Computed properties of AgAuGa2Se8 (P-1)

AgAuGa2Se8 was modelled from AuInTe4 (C2/m) by replacing 50% of the Au by Ag in an ordered pattern, then replacing In by Ga, then replacing Te by Se.

How was it computed?
Our DFT code relaxed the cell in r2SCAN, with our DFT code's soft PAW datasets, plane waves to 500 eV, Gaussian smearing of 0.1 eV. That geometry also served for the hybrid HSE06 (our DFT code). A copy was also relaxed with PBEsol (our DFT code).

Computing times, on virtual CPUs of a shared AMD EPYC server
Method | k-points | One run
r2SCAN (our DFT code) | 5×5×4 | 2.4 min on 1 CPU
r2SCAN (VASP) | 5×5×4 | not given
PBEsol (our DFT code) | 5×5×4 | 83 s on 1 CPU
OFR2 (VASP) | 5×5×4 | not given
r2SCAN+SOC (our DFT code) | 5×5×4 | 2 min on 4 CPUs
HSE06 (our DFT code) | 5×5×4 | 1.8 min on 8 CPUs
One run is the wall time to compute the 12-atom cell from scratch, at fixed geometry with those k-points, plus any analysis of its bands, orbitals and charges, which differs between methods.

HSE06 tends to make a metal's bands too wide and its moments too large, so a GGA is often nearer to measurement. The density of states is a broadened average over interpolated bands, and can be 20% or more from the value at the Fermi level itself.

What does the calculation predict?
Property | r2SCAN | HSE06 | PBEsol
Formation energy (eV/atom) | −0.189 | n/a | −0.174
Volume per atom (Å³) | 22.53 | n/a | 21.08
Density of states within 0.4 eV of E_F (states/eV per atom) | 0.35 | 0.29 | 0.37

It has no band gap in r2SCAN, and the states at the Fermi level are mainly Se p. It has none in HSE06 either.

What is known of its stability?
At 0 K, the machine-learned potential MACE-MPA-0 finds no imaginary vibration in a supercell of 48 atoms.

Where are the atoms?
The crystal is triclinic (P-1). Its primitive cell in extended XYZ format, in Å:
12
Lattice="6.0232 -1.827 0.1618 2.4845 1.6667 5.7854 -3.6455 -4.1571 6.0143" pbc="T T T"
Ga 4.254 -0.08 2.974
Ga -1.823 -2.079 3.007
Se 5.908 -1.973 2.684
Se 2.354 -2.303 8.468
Se -1.046 -2.345 9.277
Se 2.508 -2.015 3.494
Se 0.255 -4.34 6.337
Se 0.375 -0.549 6.155
Se 4.607 0.023 5.625
Se 4.487 -3.769 5.807
Ag 0 0 0
Au 2.431 -2.159 5.981